Relaxed structures: WRuIr2O8

Biaxial strain was applied to WRuIr2O8 in the (010) plane. Positive strain is tensile. Indices refer to the conventional cell of the ordered crystal (Cmmm). The atoms and the rest of the lattice relaxed, so that the only stress is the imposed one.

WRuIr2O8 (Cmmm), -1% biaxial strain in the (010) plane, relaxed in PBE (VASP):
{"group": "Cmmm", "cell": {"a": 6.438, "b": 6.674, "c": 6.126}, "sites": [["Ir", "4k", 0, 0, 0.2527], ["O", "4g", 0.1988, 0, 0], ["O", "4h", 0.2001, 0, 0.5], ["O", "8n", 0, 0.3019, 0.235], ["Ru", "2c", 0, 0.5, 0.5], ["W", "2b", 0, 0.5, 0]]}

WRuIr2O8 (Cmmm), -0.5% biaxial strain in the (010) plane, relaxed in PBE (VASP):
{"group": "Cmmm", "cell": {"a": 6.471, "b": 6.658, "c": 6.157}, "sites": [["Ir", "4k", 0, 0, 0.2526], ["O", "4g", 0.1987, 0, 0], ["O", "4h", 0.1998, 0, 0.5], ["O", "8n", 0, 0.3025, 0.2348], ["Ru", "2c", 0, 0.5, 0.5], ["W", "2b", 0, 0.5, 0]]}

WRuIr2O8 (Cmmm), +0.5% biaxial strain in the (010) plane, relaxed in PBE (VASP):
{"group": "Cmmm", "cell": {"a": 6.536, "b": 6.626, "c": 6.219}, "sites": [["Ir", "4k", 0, 0, 0.2526], ["O", "4g", 0.1985, 0, 0], ["O", "4h", 0.1992, 0, 0.5], ["O", "8n", 0, 0.3037, 0.2345], ["Ru", "2c", 0, 0.5, 0.5], ["W", "2b", 0, 0.5, 0]]}

WRuIr2O8 (Cmmm), +1% biaxial strain in the (010) plane, relaxed in PBE (VASP):
{"group": "Cmmm", "cell": {"a": 6.568, "b": 6.609, "c": 6.25}, "sites": [["Ir", "4k", 0, 0, 0.2525], ["O", "4g", 0.1983, 0, 0], ["O", "4h", 0.1988, 0, 0.5], ["O", "8n", 0, 0.3043, 0.2343], ["Ru", "2c", 0, 0.5, 0.5], ["W", "2b", 0, 0.5, 0]]}

WRuIr2O8 (Cmmm), +1% biaxial strain in the (010) plane, other dimensions held, relaxed in PBE (VASP):
{"group": "Cmmm", "cell": {"a": 6.568, "b": 6.642, "c": 6.25}, "sites": [["Ir", "4k", 0, 0, 0.2524], ["O", "4g", 0.1985, 0, 0], ["O", "4h", 0.1989, 0, 0.5], ["O", "8n", 0, 0.3041, 0.234], ["Ru", "2c", 0, 0.5, 0.5], ["W", "2b", 0, 0.5, 0]]}
